Relaxed structures: TaCo

In TaCo, every Ta atom was replaced by Ti, Nb or W. Each began in the structure of TaCo, and the atoms and the lattice relaxed within its symmetry.

TaCo (Pm-3m), spin-polarized, relaxed in WC (GPAW):
{"group": "Pm-3m", "cell": {"a": 3.042}, "sites": [["Co", "1a", 0, 0, 0], ["Ta", "1b", 0.5, 0.5, 0.5]]}

TaCo (Pm-3m), spin-polarized, relaxed in LDA (SIESTA):
{"group": "Pm-3m", "cell": {"a": 2.995}, "sites": [["Co", "1a", 0, 0, 0], ["Ta", "1b", 0.5, 0.5, 0.5]]}

WCo (Pm-3m), spin-polarized, unstable to distortion according to a learned potential, relaxed in WC (GPAW):
{"group": "Pm-3m", "cell": {"a": 2.973}, "sites": [["Co", "1a", 0, 0, 0], ["W", "1b", 0.5, 0.5, 0.5]]}

WCo (Pm-3m), spin-polarized, unstable to distortion according to a learned potential, relaxed in LDA (SIESTA):
{"group": "Pm-3m", "cell": {"a": 2.938}, "sites": [["Co", "1a", 0, 0, 0], ["W", "1b", 0.5, 0.5, 0.5]]}

WCo (Pm-3m), held on the lattice of TaCo, spin-polarized, relaxed in PBEsol (VASP):
{"group": "Pm-3m", "cell": {"a": 3.032}, "sites": [["Co", "1a", 0, 0, 0], ["W", "1b", 0.5, 0.5, 0.5]]}
